Relaxed structures: Ni3Se2

Films of Ni3Se2 with (10-10) faces were cut to different thicknesses. Each has the bulk's composition, and bare surfaces. The in-plane lattice was held at the bulk's, and all atoms relaxed.

Ni3Se2 (R32), relaxed in r2SCAN+rVV10:
{"group": "R32", "cell": {"a": 5.954, "c": 7.163}, "sites": [["Ni", "9d", 0, 0.2469, 0], ["Se", "6c", 0, 0, 0.2591]]}

The (10-10) surface of Ni3Se2 (R32), 5.1 Å film, relaxed in r2SCAN:
15
Lattice="5.9783 0 0 0 7.203 0 0 0 17.3134" pbc="T T F"
Se 3.271 1.208 6.652
Se 2.554 4.821 6.809
Ni 1.644 2.628 7.269
Ni 1.633 7.005 7.278
Ni 0.392 4.811 7.432
Se 5.781 2.976 8.646
Ni 3.605 2.429 8.66
Ni 4.089 4.802 8.657
Se 5.781 6.628 8.667
Ni 3.605 7.175 8.654
Ni 0.392 4.793 9.881
Ni 1.633 2.599 10.035
Ni 1.644 6.976 10.044
Se 2.554 4.783 10.504
Se 3.271 1.193 10.662

The (10-10) surface of Ni3Se2 (R32), 5.1 Å film, relaxed in PBEsol:
15
Lattice="5.9375 0 0 0 7.1204 0 0 0 17.3134" pbc="T T F"
Se 3.261 1.195 6.646
Se 2.56 4.769 6.844
Ni 1.618 2.584 7.275
Ni 1.604 6.945 7.287
Ni 0.409 4.758 7.448
Se 5.728 2.917 8.643
Ni 3.557 2.402 8.661
Ni 4.088 4.747 8.657
Se 5.728 6.577 8.67
Ni 3.557 7.091 8.653
Ni 0.409 4.736 9.865
Ni 1.604 2.549 10.027
Ni 1.618 6.91 10.038
Se 2.56 4.725 10.469
Se 3.261 1.178 10.667

The (10-10) surface of Ni3Se2 (R32), 5.1 Å film, relaxed in r2SCAN+rVV10:
15
Lattice="5.9541 0 0 0 7.1628 0 0 0 17.3134" pbc="T T F"
Se 3.275 1.2 6.645
Se 2.553 4.79 6.816
Ni 1.628 2.595 7.267
Ni 1.619 6.979 7.275
Ni 0.394 4.782 7.437
Se 5.754 2.947 8.648
Ni 3.577 2.416 8.659
Ni 4.079 4.775 8.657
Se 5.754 6.603 8.665
Ni 3.577 7.134 8.654
Ni 0.394 4.768 9.877
Ni 1.619 2.571 10.039
Ni 1.628 6.956 10.046
Se 2.553 4.76 10.498
Se 3.275 1.187 10.668

The (10-10) surface of Ni3Se2 (R32), 6.9 Å film, relaxed in r2SCAN:
20
Lattice="5.9783 0 0 0 7.203 0 0 0 19.0274" pbc="T T F"
Se 3.221 0.887 6.509
Se 2.799 4.304 6.861
Ni 1.525 2.32 7.14
Ni 1.508 6.98 7.376
Ni 0.778 4.654 7.752
Ni 3.622 2.419 8.212
Se 5.824 2.805 8.639
Ni 4.311 4.739 8.631
Se 5.777 6.531 8.708
Ni 3.516 7.181 8.734
Ni 0.527 4.824 10.293
Se 2.788 5.474 10.319
Ni 1.322 0.063 10.397
Se 2.835 1.997 10.388
Ni 0.633 2.383 10.815
Ni 3.767 0.148 11.275
Ni 4.497 5.025 11.652
Ni 4.514 2.482 11.887
Se 5.788 0.498 12.166
Se 0.232 3.915 12.519

The (10-10) surface of Ni3Se2 (R32), 6.9 Å film, relaxed in PBEsol:
20
Lattice="5.9375 0 0 0 7.1204 0 0 0 19.0274" pbc="T T F"
Se 3.227 0.898 6.533
Se 2.741 4.318 6.884
Ni 1.499 2.278 7.154
Ni 1.566 6.8 7.351
Ni 0.715 4.577 7.76
Ni 3.593 2.437 8.208
Ni 4.277 4.722 8.641
Se 5.778 2.747 8.676
Se 5.756 6.487 8.693
Ni 3.503 0.023 8.769
Ni 0.534 4.724 10.259
Se 2.787 5.38 10.334
Ni 1.309 0.025 10.387
Se 2.81 2 10.352
Ni 0.624 2.31 10.82
Ni 3.684 0.17 11.268
Ni 4.535 5.067 11.677
Ni 4.468 2.469 11.873
Se 5.71 0.429 12.143
Se 0.258 3.849 12.495

The (10-10) surface of Ni3Se2 (R32), 6.9 Å film, relaxed in r2SCAN+rVV10:
20
Lattice="5.9541 0 0 0 7.1628 0 0 0 19.0274" pbc="T T F"
Se 3.226 0.88 6.511
Se 2.784 4.294 6.866
Ni 1.517 2.3 7.139
Ni 1.51 6.93 7.369
Ni 0.762 4.624 7.755
Ni 3.602 2.41 8.216
Se 5.8 2.776 8.644
Ni 4.293 4.715 8.643
Se 5.753 6.505 8.705
Ni 3.5 7.149 8.746
Ni 0.523 4.789 10.282
Se 2.775 5.433 10.322
Ni 1.316 0.06 10.384
Se 2.823 1.999 10.384
Ni 0.625 2.365 10.811
Ni 3.739 0.152 11.272
Ni 4.487 5.008 11.658
Ni 4.494 2.475 11.888
Se 5.761 0.481 12.162
Se 0.249 3.895 12.517

The (10-10) surface of Ni3Se2 (R32), 8.6 Å film, relaxed in r2SCAN:
25
Lattice="5.9783 0 0 0 7.203 0 0 0 20.7414" pbc="T T F"
Se 3.248 0.986 6.543
Se 2.753 4.479 6.846
Ni 1.528 2.372 7.118
Ni 1.828 6.738 7.375
Ni 0.66 4.656 7.583
Ni 3.615 2.504 8.212
Se 5.803 2.874 8.614
Ni 4.314 4.844 8.594
Se 5.87 6.599 8.606
Ni 3.596 0.046 9.034
Ni 0.573 4.798 10.011
Ni 1.377 0 10.371
Se 2.888 1.842 10.365
Se 2.888 5.361 10.376
Ni 0.573 2.405 10.731
Ni 3.596 7.157 11.707
Se 5.87 0.604 12.135
Ni 4.314 2.359 12.147
Se 5.803 4.329 12.127
Ni 3.615 4.699 12.529
Ni 0.66 2.547 13.158
Ni 1.828 0.465 13.366
Ni 1.528 4.831 13.623
Se 2.753 2.724 13.896
Se 3.248 6.217 14.199

The (10-10) surface of Ni3Se2 (R32), 8.6 Å film, relaxed in PBEsol:
25
Lattice="5.9375 0 0 0 7.1204 0 0 0 20.7414" pbc="T T F"
Se 3.271 0.957 6.598
Se 2.736 4.404 6.858
Ni 1.517 2.305 7.145
Ni 1.783 6.698 7.416
Ni 0.655 4.601 7.585
Ni 3.586 2.486 8.254
Se 5.772 2.825 8.632
Ni 4.287 4.794 8.587
Se 5.812 6.544 8.63
Ni 3.572 0.062 9.038
Ni 0.571 4.744 10.003
Ni 1.37 0 10.371
Se 2.863 1.843 10.389
Se 2.863 5.278 10.353
Ni 0.571 2.376 10.738
Ni 3.572 7.059 11.703
Se 5.812 0.576 12.111
Se 5.772 4.295 12.109
Ni 4.287 2.327 12.154
Ni 3.586 4.635 12.488
Ni 0.655 2.519 13.157
Ni 1.783 0.422 13.325
Ni 1.517 4.815 13.596
Se 2.736 2.716 13.884
Se 3.271 6.163 14.144

The (10-10) surface of Ni3Se2 (R32), 8.6 Å film, relaxed in r2SCAN+rVV10:
25
Lattice="5.9541 0 0 0 7.1628 0 0 0 20.7414" pbc="T T F"
Se 3.258 0.978 6.538
Se 2.753 4.455 6.848
Ni 1.524 2.341 7.123
Ni 1.786 6.755 7.384
Ni 0.667 4.64 7.587
Ni 3.6 2.487 8.221
Se 5.787 2.853 8.617
Ni 4.301 4.814 8.6
Se 5.834 6.576 8.621
Ni 3.575 0.047 9.033
Ni 0.571 4.77 10.008
Ni 1.37 0 10.371
Se 2.874 1.841 10.369
Se 2.874 5.322 10.373
Ni 0.571 2.393 10.733
Ni 3.575 7.116 11.709
Se 5.834 0.587 12.121
Ni 4.301 2.349 12.141
Se 5.787 4.309 12.125
Ni 3.6 4.676 12.52
Ni 0.667 2.523 13.155
Ni 1.786 0.408 13.357
Ni 1.524 4.822 13.618
Se 2.753 2.708 13.893
Se 3.258 6.185 14.204

The (10-10) surface of Ni3Se2 (R32), 10.3 Å film, relaxed in r2SCAN:
30
Lattice="5.9783 0 0 0 7.203 0 0 0 22.4554" pbc="T T F"
Se 3.278 0.919 6.57
Se 2.851 4.323 6.811
Ni 1.578 2.356 7.151
Ni 1.6 7.041 7.468
Ni 0.788 4.714 7.579
Ni 3.697 2.477 8.224
Ni 4.365 4.795 8.57
Se 5.889 2.9 8.668
Se 5.79 6.578 8.667
Ni 3.59 0.04 8.965
Ni 0.599 4.778 10.012
Ni 1.39 0.041 10.282
Se 2.871 5.378 10.315
Se 2.924 1.87 10.379
Ni 0.638 2.397 10.854
Ni 3.627 0.004 11.601
Se 5.913 0.531 12.076
Se 5.86 4.226 12.141
Ni 4.379 2.36 12.173
Ni 3.588 4.826 12.444
Ni 0.601 2.361 13.49
Se 2.801 3.026 13.788
Se 2.9 6.704 13.788
Ni 1.376 4.809 13.886
Ni 0.708 7.127 14.232
Ni 3.777 4.89 14.877
Ni 4.589 2.564 14.987
Ni 4.568 0.045 15.304
Se 5.84 5.281 15.644
Se 0.289 1.482 15.886

The (10-10) surface of Ni3Se2 (R32), 10.3 Å film, relaxed in PBEsol:
30
Lattice="5.9375 0 0 0 7.1204 0 0 0 22.4554" pbc="T T F"
Se 3.304 0.925 6.625
Se 2.753 4.344 6.854
Ni 1.54 2.249 7.209
Ni 1.764 6.695 7.417
Ni 0.669 4.557 7.587
Ni 3.633 2.484 8.274
Ni 4.307 4.772 8.589
Se 5.808 6.51 8.606
Se 5.816 2.804 8.722
Ni 3.607 0.072 8.989
Ni 0.58 4.728 10.012
Ni 1.396 0.034 10.261
Se 2.855 5.303 10.319
Se 2.895 1.889 10.41
Ni 0.636 2.364 10.879
Ni 3.605 0.01 11.576
Se 5.863 0.485 12.045
Se 5.824 4.191 12.137
Ni 4.365 2.34 12.194
Ni 3.549 4.766 12.443
Ni 0.638 2.301 13.466
Se 2.847 6.69 13.733
Se 2.839 2.984 13.849
Ni 1.338 4.721 13.866
Ni 0.664 7.01 14.181
Ni 3.637 4.936 14.869
Ni 4.733 2.799 15.038
Ni 4.509 0.124 15.247
Se 5.721 5.149 15.602
Se 0.336 1.448 15.83

The (10-10) surface of Ni3Se2 (R32), 10.3 Å film, relaxed in r2SCAN+rVV10:
30
Lattice="5.9541 0 0 0 7.1628 0 0 0 22.4554" pbc="T T F"
Se 3.288 0.915 6.577
Se 2.83 4.317 6.822
Ni 1.568 2.326 7.161
Ni 1.619 6.97 7.458
Ni 0.763 4.674 7.584
Ni 3.672 2.467 8.24
Ni 4.344 4.772 8.583
Se 5.861 2.868 8.68
Se 5.775 6.552 8.662
Ni 3.581 0.046 8.975
Ni 0.591 4.753 10.012
Ni 1.386 0.039 10.282
Se 2.859 5.338 10.317
Se 2.909 1.873 10.387
Ni 0.634 2.383 10.861
Ni 3.611 0.005 11.595
Se 5.886 0.514 12.069
Se 5.836 4.212 12.138
Ni 4.363 2.349 12.173
Ni 3.568 4.797 12.443
Ni 0.604 2.342 13.48
Se 2.798 2.999 13.793
Se 2.884 6.682 13.775
Ni 1.367 4.779 13.872
Ni 0.695 7.083 14.216
Ni 3.74 4.877 14.872
Ni 4.596 2.581 14.997
Ni 4.545 0.062 15.295
Se 5.807 5.233 15.634
Se 0.311 1.472 15.879
